Relaxed structures: MgBi2O6

In MgBi2O6, one O atom in 24 (site 2 of 2) was replaced by P or Cl. All runs used one cell of 36 atoms, in which the atoms and the lattice relaxed.

P substituting for O (site 2 of 2) in MgBi2O6 (P42/mnm), 1 in 24, spin-polarized, relaxed in r2SCAN:
36
Lattice="-4.9378 4.9378 0 -4.9899 -4.9899 -0.0119 4.9759 0.0381 10.3656" pbc="T T T"
Mg -4.962 -0.024 0.278
O -3.491 1.447 0.299
O -0.938 1.02 1.353
O -3.918 4 1.353
Bi -2.676 -2.676 1.464
Bi -2.396 2.542 1.717
O -4.084 -1.021 1.822
O -5.959 0.854 1.822
Bi -0.278 -0.278 2.864
O -1.74 -1.74 3.277
O -6.447 -1.509 3.4
Bi -4.878 0.059 3.434
O -3.322 1.615 3.446
O 1.311 -0.51 4.964
O -0.51 1.311 4.964
O -3.873 -0.854 5.105
O -5.792 1.064 5.105
Mg -2.337 2.601 5.103
Mg -2.101 -2.101 5.184
P 0.766 0.766 5.533
O -3.293 -3.293 6.193
Bi -4.893 0.044 6.819
O -3.321 1.617 6.829
O -1.486 3.451 6.853
O -1.596 -1.596 7.044
Bi -0.241 -0.241 7.577
O -1.036 -4.09 8.44
O -4.09 -1.036 8.44
Bi -2.406 2.531 8.562
Bi -2.639 -2.639 8.846
O 1.029 -0.918 8.986
O -0.918 1.029 8.986
O -3.491 1.446 9.968
Mg -4.971 -0.034 10.055
O -1.533 -1.533 10.323
O -1.548 3.39 10.315

P substituting for O (site 2 of 2) in MgBi2O6 (P42/mnm), 1 in 24, spin-polarized, relaxed in PBEsol (doubtful):
36
Lattice="-4.9141 4.9141 0 -5.0152 -5.0152 -0.006 4.9706 0.0565 10.3921" pbc="T T T"
Mg -4.964 -0.05 0.265
O -3.48 1.435 0.313
Bi -2.67 -2.67 1.421
O -0.895 1.025 1.393
O -3.889 4.019 1.393
Bi -2.371 2.543 1.738
O -4.106 -1.086 1.804
O -6 0.808 1.804
Bi -0.325 -0.325 2.907
O -1.809 -1.809 3.279
O -6.453 -1.539 3.424
Bi -4.879 0.035 3.448
O -3.306 1.608 3.457
O 1.325 -0.496 4.936
O -0.496 1.325 4.936
O -3.861 -0.877 5.131
O -5.791 1.053 5.131
Mg -2.321 2.593 5.113
Mg -2.147 -2.147 5.21
P 0.766 0.766 5.541
O -3.335 -3.335 6.273
Bi -4.893 0.021 6.846
O -3.304 1.61 6.84
O -1.465 3.45 6.855
O -1.639 -1.639 7.082
Bi -0.27 -0.27 7.571
O -1.07 -4.094 8.495
O -4.094 -1.07 8.495
Bi -2.384 2.53 8.559
Bi -2.655 -2.655 8.9
O 1.023 -0.899 8.995
O -0.899 1.023 8.995
O -3.477 1.437 9.997
Mg -4.967 -0.052 10.11
O -1.519 3.395 10.318
O -1.543 -1.543 10.364

P substituting for O (site 2 of 2) in MgBi2O6 (P42/mnm), 1 in 24, spin-polarized, relaxed in r2SCAN+rVV10:
36
Lattice="-4.9146 4.9146 0 -4.9497 -4.9497 -0.0193 4.9518 0.0372 10.3484" pbc="T T T"
Mg -4.93 -0.016 0.277
O -3.472 1.443 0.322
O -0.908 1.042 1.344
O -3.873 4.007 1.344
Bi -2.685 -2.685 1.466
Bi -2.362 2.552 1.706
O -4.06 -1.012 1.814
O -5.926 0.855 1.814
Bi -0.275 -0.275 2.854
O -1.734 -1.734 3.265
O -6.394 -1.48 3.397
Bi -4.836 0.078 3.422
O -3.294 1.621 3.433
O 1.292 -0.529 4.954
O -0.529 1.292 4.954
O -3.834 -0.834 5.097
O -5.749 1.081 5.097
Mg -2.329 2.586 5.093
Mg -2.083 -2.083 5.169
P 0.745 0.745 5.526
O -3.272 -3.272 6.176
Bi -4.85 0.064 6.798
O -3.293 1.622 6.815
O -1.47 3.445 6.828
O -1.597 -1.597 7.039
Bi -0.245 -0.245 7.575
O -1.023 -4.069 8.419
O -4.069 -1.023 8.419
Bi -2.37 2.545 8.552
Bi -2.641 -2.641 8.817
O 1.061 -0.873 8.972
O -0.873 1.061 8.972
O -3.467 1.448 9.921
Mg -4.936 -0.021 10.031
O -1.507 -1.507 10.261
O -1.533 3.382 10.32

Cl substituting for O (site 2 of 2) in MgBi2O6 (P42/mnm), 1 in 24, relaxed in r2SCAN:
36
Lattice="-4.8365 4.8365 0 -4.9875 -4.9875 0.0003 4.9118 0.0753 9.8995" pbc="T T T"
O -3.377 1.459 0.009
O -6.436 -1.6 0.055
Bi -2.359 -2.359 1.395
O -3.936 -0.981 1.611
O -5.817 0.9 1.611
O -1.014 0.813 1.669
Bi -2.431 2.405 1.672
O -4.023 3.823 1.669
O -1.676 -1.676 3.338
O -6.437 -1.601 3.284
Bi -0.258 -0.258 3.332
Bi -4.905 -0.069 3.306
O -3.382 1.455 3.308
Cl -3.513 -3.513 3.401
Mg -2.425 2.412 4.919
O -3.933 -1.003 4.986
O 0.859 -1.035 4.966
O -5.839 0.904 4.986
O -1.035 0.859 4.966
Mg -2.373 -2.373 5.184
O -1.444 3.392 6.53
Bi -4.906 -0.069 6.615
Bi 0.036 0.036 6.622
O -3.383 1.454 6.553
O 1.556 1.556 6.638
O -1.484 -1.484 6.714
Bi -2.416 2.42 8.117
O -0.966 -3.946 8.265
Bi -2.478 -2.478 8.301
O -3.946 -0.966 8.265
O 0.958 -0.905 8.254
O -0.905 0.958 8.254
O -1.376 3.461 9.695
O -3.345 1.491 9.818
Mg -4.858 -0.022 9.894
Mg 0.01 0.01 9.893

Cl substituting for O (site 2 of 2) in MgBi2O6 (P42/mnm), 1 in 24, relaxed in PBEsol:
36
Lattice="-4.84 4.84 0 -4.9894 -4.9894 0.0002 4.9145 0.0745 9.9345" pbc="T T T"
O -3.383 1.457 0.011
O -6.437 -1.597 0.055
Bi -2.361 -2.361 1.401
O -3.946 -0.981 1.613
O -5.821 0.894 1.613
O -1.012 0.81 1.67
Bi -2.433 2.407 1.677
O -4.03 3.828 1.67
O -1.685 -1.685 3.35
O -6.443 -1.603 3.3
Bi -0.259 -0.259 3.344
Bi -4.908 -0.068 3.318
O -3.381 1.459 3.325
Cl -3.51 -3.51 3.412
Mg -2.423 2.417 4.936
O -3.935 -1.009 5
O 0.862 -1.039 4.983
O -5.849 0.905 5
O -1.039 0.862 4.983
Mg -2.37 -2.37 5.204
O -1.448 3.392 6.547
Bi -4.908 -0.068 6.636
Bi 0.038 0.038 6.643
O -3.382 1.458 6.57
O -1.484 -1.484 6.738
O 1.562 1.562 6.656
Bi -2.417 2.423 8.148
O -0.961 -3.952 8.3
Bi -2.48 -2.48 8.333
O -3.952 -0.961 8.3
O 0.959 -0.899 8.288
O -0.899 0.959 8.288
O -1.374 3.466 9.735
Mg -4.859 -0.019 9.932
Mg 0.009 0.009 9.928
O -3.349 1.491 9.855

Cl substituting for O (site 2 of 2) in MgBi2O6 (P42/mnm), 1 in 24, relaxed in r2SCAN+rVV10:
36
Lattice="-4.8155 4.8155 0 -4.9639 -4.9639 -0.0007 4.8904 0.0749 9.8888" pbc="T T T"
O -3.366 1.449 0.008
O -6.402 -1.587 0.055
Bi -2.342 -2.342 1.389
O -3.918 -0.973 1.609
O -5.789 0.898 1.609
O -1.013 0.805 1.664
Bi -2.422 2.394 1.669
O -4.01 3.802 1.664
O -1.672 -1.672 3.338
O -6.408 -1.592 3.282
Bi -0.257 -0.257 3.332
Bi -4.883 -0.067 3.304
O -3.366 1.449 3.308
Cl -3.496 -3.496 3.392
Mg -2.413 2.403 4.913
O -3.912 -1.001 4.979
O 0.859 -1.033 4.962
O -5.817 0.903 4.979
O -1.033 0.859 4.962
Mg -2.361 -2.361 5.178
O -3.368 1.447 6.541
O -1.439 3.377 6.52
Bi -4.884 -0.069 6.606
Bi 0.037 0.037 6.614
O 1.55 1.55 6.63
O -1.475 -1.475 6.705
Bi -2.408 2.407 8.108
O 0.954 -0.9 8.248
O -0.9 0.954 8.248
O -0.956 -3.924 8.257
Bi -2.465 -2.465 8.294
O -3.924 -0.956 8.257
O -1.364 3.452 9.676
O -3.333 1.483 9.809
Mg -4.833 -0.017 9.883
Mg 0.01 0.01 9.883
